Relaxed structures: Ta2Mo3

One point defect at a time was put into Ta2Mo3: Mo vacancy (8-fold site); Mo vacancy (14-fold site); Mo-on-Ta antisite. The perfect cell has 25 atoms. Its lattice was held, and the atoms relaxed.

A neutral Mo vacancy (8-fold site) in Ta2Mo3 (I4/mmm), 25-atom cell, relaxed in r2SCAN:
{"group": "I4/m", "cell": {"a": 7.149, "c": 16.081}, "sites": [["Mo", "4e", 0, 0, 0.2053], ["Mo", "8h", 0.0999, 0.3003, 0.5], ["Mo", "16i", 0.1014, 0.3015, 0.2967], ["Ta", "4e", 0, 0, 0.4005], ["Ta", "16i", 0.0967, 0.2948, 0.0972]]}

A neutral Mo vacancy (8-fold site) in Ta2Mo3 (I4/mmm), 25-atom cell, relaxed in PBEsol:
{"group": "I4/m", "cell": {"a": 7.105, "c": 15.971}, "sites": [["Mo", "4e", 0, 0, 0.2051], ["Mo", "8h", 0.0994, 0.3002, 0.5], ["Mo", "16i", 0.1012, 0.3015, 0.297], ["Ta", "4e", 0, 0, 0.4003], ["Ta", "16i", 0.0969, 0.2946, 0.0974]]}

A neutral Mo vacancy (14-fold site) in Ta2Mo3 (I4/mmm), 25-atom cell, relaxed in r2SCAN (doubtful: the result may have an error that comes from the set-up or the analysis):
{"group": "I4", "cell": {"a": 7.149, "c": 16.081}, "sites": [["Mo", "2a", 0, 0, 0.5969], ["Mo", "2a", 0, 0, 0.7988], ["Mo", "8c", 0.0983, 0.2969, 0.0948], ["Mo", "8c", 0.0985, 0.2997, 0.5039], ["Mo", "8c", 0.1007, 0.3008, 0.3002], ["Ta", "2a", 0, 0, 0.2003], ["Ta", "2a", 0, 0, 0.3982], ["Ta", "8c", 0.0972, 0.2944, 0.9009], ["Ta", "8c", 0.1016, 0.3014, 0.7009]]}

A neutral Mo vacancy (14-fold site) in Ta2Mo3 (I4/mmm), 25-atom cell, relaxed in PBEsol (doubtful: the result may have an error that comes from the set-up or the analysis):
{"group": "I4", "cell": {"a": 7.105, "c": 15.971}, "sites": [["Mo", "2a", 0, 0, 0.597], ["Mo", "2a", 0, 0, 0.7987], ["Mo", "8c", 0.0983, 0.2998, 0.5036], ["Mo", "8c", 0.0984, 0.2969, 0.0951], ["Mo", "8c", 0.1006, 0.3008, 0.3002], ["Ta", "2a", 0, 0, 0.2], ["Ta", "2a", 0, 0, 0.3984], ["Ta", "8c", 0.0973, 0.2945, 0.9011], ["Ta", "8c", 0.1012, 0.3014, 0.7006]]}

A neutral Mo-on-Ta antisite in Ta2Mo3 (I4/mmm), 25-atom cell, relaxed in r2SCAN (doubtful: the result may have an error that comes from the set-up or the analysis):
{"group": "I4", "cell": {"a": 7.149, "c": 16.081}, "sites": [["Mo", "2a", 0, 0, 0.0038], ["Mo", "2a", 0, 0, 0.2014], ["Mo", "2a", 0, 0, 0.5965], ["Mo", "2a", 0, 0, 0.8001], ["Mo", "8c", 0.0987, 0.2977, 0.299], ["Mo", "8c", 0.099, 0.2981, 0.0972], ["Mo", "8c", 0.1004, 0.3003, 0.5036], ["Ta", "2a", 0, 0, 0.3995], ["Ta", "8c", 0.0988, 0.3, 0.7007], ["Ta", "8c", 0.1006, 0.3, 0.8992]]}

A neutral Mo-on-Ta antisite in Ta2Mo3 (I4/mmm), 25-atom cell, relaxed in PBEsol (doubtful: the result may have an error that comes from the set-up or the analysis):
{"group": "I4", "cell": {"a": 7.105, "c": 15.971}, "sites": [["Mo", "2a", 0, 0, 0.0037], ["Mo", "2a", 0, 0, 0.2013], ["Mo", "2a", 0, 0, 0.5967], ["Mo", "2a", 0, 0, 0.8], ["Mo", "8c", 0.0988, 0.2979, 0.299], ["Mo", "8c", 0.0991, 0.2982, 0.0974], ["Mo", "8c", 0.1004, 0.3002, 0.5034], ["Ta", "2a", 0, 0, 0.3996], ["Ta", "8c", 0.0992, 0.3001, 0.7006], ["Ta", "8c", 0.1005, 0.3001, 0.8993]]}
